Computed properties of Ti3NiAl4 (I4/mmm)

This crystal was built from TiAl (P4/mmm) by replacing 25% of the Ti by Ni in an ordered pattern.

VASP relaxed the cell in r2SCAN, with PBE PAW potentials (Al, Ti_sv, Ni), a 450 eV cutoff, Gaussian smearing of 0.1 eV. A copy was also relaxed with PBEsol (VASP).

Computing times, on virtual CPUs of a shared Intel Xeon server
Method | k-points | One run
r2SCAN (VASP) | 10×10×10 | 4.3 min on 4 CPUs
PBEsol (VASP) | 10×10×10 | 2.9 min on 1 CPU
MS-PBEl (VASP) | 10×10×10 | 13 min on 2 CPUs
LAK (VASP) | 10×10×10 | 12 min on 2 CPUs
HSE06 (VASP) | 8×8×8 | 28 min on 16 CPUs
One run is the wall time to compute the 8-atom cell from scratch, at fixed geometry with those k-points, plus any analysis of its bands, orbitals and charges, which differs between methods. HSE06 (VASP) takes its exact exchange from every second k-point along each axis.

The properties listed below are for a state with no moment on Ni. The thermal expansion is from quasi-harmonic theory to first order, for the perfect crystal. Against 74 measured crystals, r2SCAN's mean coefficient was typically 10% off, and one time in ten 30% or more. PBEsol's was no worse, at 9% and 21%. The phonons were computed in supercells, with k-meshes of their own and a smearing of 0.3 eV. The heat capacity is that of harmonic phonons and any free electrons at the static lattice, with the work of expansion. Against 65 measured crystals, the heat capacity in r2SCAN or PBEsol was typically 1.5% off, and one time in ten 5% or more.

The crystal is tetragonal (I4/mmm). Its primitive cell in POSCAR format:
Ti3NiAl4
1.0
0 5.5458 0
-5.5458 0 0
2.7729 2.7729 3.9503
Al Ni Ti
4 1 3
Direct
0 0 0.5
0 0.5 0.5
0.5 0 0.5
0.5 0.5 0.5
0 0 0
0 0.5 0
0.5 0 0
0.5 0.5 0

Method | Formation energy (eV/atom) | Volume per atom (Å³) | Mean linear thermal expansion coefficient at 300 K (10⁻⁶/K) | Heat capacity at constant pressure at 300 K (J/(K·mol of atoms))
r2SCAN | −0.403 | 15.19 | 12.1 | 23.2
PBEsol | −0.379 | 14.97 | 12.9 | 23.4

It has no band gap in r2SCAN, and the states at the Fermi level are mainly Ti d and Ni d. It has none in HSE06 either. The force field EAM disagrees on the volume per atom, giving 16.41 Å³.

At 0 K, r2SCAN finds no imaginary vibration at the zone centre.